Relaxed structures: Sr2TaNO3

In Sr2TaNO3, a fraction x of the Ta atoms was replaced by Sb. Every composition used one cell of 14 atoms with 2 of these sites, and the atoms and the lattice relaxed.

Sr2TaNO3 (Cmcm), relaxed in PBEsol (Quantum ESPRESSO):
{"group": "Cmcm", "cell": {"a": 12.385, "b": 5.769, "c": 5.706}, "sites": [["N", "4b", 0, 0.5, 0], ["O", "4a", 0, 0, 0], ["O", "8g", 0.1615, 0.2215, 0.25], ["Sr", "8g", 0.1439, 0.2297, 0.75], ["Ta", "4c", 0, 0.2667, 0.25]]}

Sr2TaNO3 (Cmcm), relaxed in r2SCAN (VASP):
{"group": "Cmcm", "cell": {"a": 12.536, "b": 5.784, "c": 5.726}, "sites": [["N", "4b", 0, 0.5, 0], ["O", "4a", 0, 0, 0], ["O", "8g", 0.1604, 0.2256, 0.25], ["Sr", "8g", 0.1444, 0.2303, 0.75], ["Ta", "4c", 0, 0.268, 0.25]]}

Sr4TaSbN2O6 (Amm2), relaxed in PBEsol (Quantum ESPRESSO):
{"group": "Amm2", "cell": {"a": 5.7, "b": 12.426, "c": 5.757}, "sites": [["N", "4c", 0.2502, 0, 0.5023], ["O", "4c", 0.2477, 0, 0.0032], ["O", "4d", 0, 0.1632, 0.2274], ["O", "4e", 0.5, 0.1607, 0.784], ["Sb", "2a", 0, 0, 0.2576], ["Sr", "4d", 0, 0.1442, 0.7645], ["Sr", "4e", 0.5, 0.1454, 0.2278], ["Ta", "2b", 0.5, 0, 0.724]]}

Sr4TaSbN2O6 (Amm2), relaxed in r2SCAN (VASP):
{"group": "Amm2", "cell": {"a": 5.71, "b": 12.559, "c": 5.764}, "sites": [["N", "4c", 0.2498, 0, 0.502], ["O", "4c", 0.2459, 0, 0.0052], ["O", "4d", 0, 0.1612, 0.2323], ["O", "4e", 0.5, 0.1598, 0.7805], ["Sb", "2a", 0, 0, 0.2568], ["Sr", "4d", 0, 0.1448, 0.7622], ["Sr", "4e", 0.5, 0.1456, 0.2286], ["Ta", "2b", 0.5, 0, 0.7214]]}

Sr2SbNO3 (Cmcm), relaxed in PBEsol (Quantum ESPRESSO):
{"group": "Cmcm", "cell": {"a": 12.381, "b": 5.75, "c": 5.744}, "sites": [["N", "4b", 0, 0.5, 0], ["O", "4a", 0, 0, 0], ["O", "8g", 0.162, 0.2185, 0.25], ["Sb", "4c", 0, 0.2641, 0.25], ["Sr", "8g", 0.1438, 0.2383, 0.75]]}

Sr2SbNO3 (Cmcm), relaxed in r2SCAN (VASP):
{"group": "Cmcm", "cell": {"a": 12.516, "b": 5.733, "c": 5.734}, "sites": [["N", "4b", 0, 0.5, 0], ["O", "4a", 0, 0, 0], ["O", "8g", 0.16, 0.222, 0.75], ["Sb", "4c", 0, 0.2632, 0.75], ["Sr", "8g", 0.1442, 0.242, 0.25]]}
